Monoclinic K2ThAu2Te4 from first principles

The starting structure is a calculated one from the Alexandria database (agm004560299).

We optimised the atoms and lattice with plane-wave HSE06 in our DFT code, keeping the symmetry. We then ran MS-B86bl (VASP) on the result. For comparison we relaxed it with r2SCAN (our DFT code) and the machine-learned potential PET-OMat-S.

Computing times, on virtual CPUs of a shared AMD EPYC server
Method | k-points | One run
HSE06 (our DFT code) | 6×4×6 | 53 s on 8 CPUs
HSE06 (VASP) | 4×2×4 | not given
r2SCAN (our DFT code) | 6×4×6 | 2.1 min on 1 CPU
MS-B86bl (VASP) | 6×4×6 | not given
revTPSS (VASP) | 6×4×6 | not given
HSEsol (our DFT code) | 3×2×3 | 73 s on 1 CPU
PET-OMat-S | n/a | under 1 s on 1 CPU
One run is the wall time to compute the 9-atom cell from scratch, at fixed geometry with those k-points, plus any analysis of its bands, orbitals and charges, which differs between methods. Semilocal runs correct the energies, forces and stresses of HSE06 (VASP) for a coarse k-mesh, and a single run's time leaves them out.

Spin-orbit coupling is left out of the properties listed below, though the crystal holds Te and Th. MS-B86bl is a meta-GGA “made simple”, meant for molecules on metals. MS-B86bl typically makes a semiconductor's gap 0.8 eV too narrow.

data_K2ThAu2Te4
_symmetry_space_group_name_H-M 'C2/m'
_symmetry_Int_Tables_number 12
_cell_length_a 17.907
_cell_length_b 4.587
_cell_length_c 8.414
_cell_angle_alpha 90
_cell_angle_beta 114.11
_cell_angle_gamma 90
loop_
_atom_site_label
_atom_site_fract_x
_atom_site_fract_y
_atom_site_fract_z
K1 0.1395 0 0.5976
Te1 0.1963 0 0.1809
Te2 0.4812 0 0.2428
Au1 0.6331 0 0.2415
Th1 0 0 0

Property | Method and value
Band gap (eV) | HSE06 gives 1.40, r2SCAN gives 1.19, MS-B86bl gives 1.02
Formation energy (eV/atom) | HSE06 gives −1.004, r2SCAN gives −1.019, PET-OMat-S gives −0.889
Volume per atom (Å³) | HSE06 gives 35.05, r2SCAN gives 34.55, PET-OMat-S gives 35.59
Bulk modulus (GPa) | PET-OMat-S gives 16
Harmonic-mean electron mass (m_e) | MS-B86bl gives 0.600
Harmonic-mean hole mass (m_e) | r2SCAN gives 0.50
Shear modulus (GPa) | PET-OMat-S gives 7
Debye temperature from elasticity (K) | PET-OMat-S gives 104
Highest TO phonon at Γ (cm⁻¹) | PET-OMat-S gives 144

In HSE06 the gap is nearly direct; the conduction edge is mainly Th d.

At 0 K, PBEsol in our DFT code finds no imaginary vibration at the zone centre.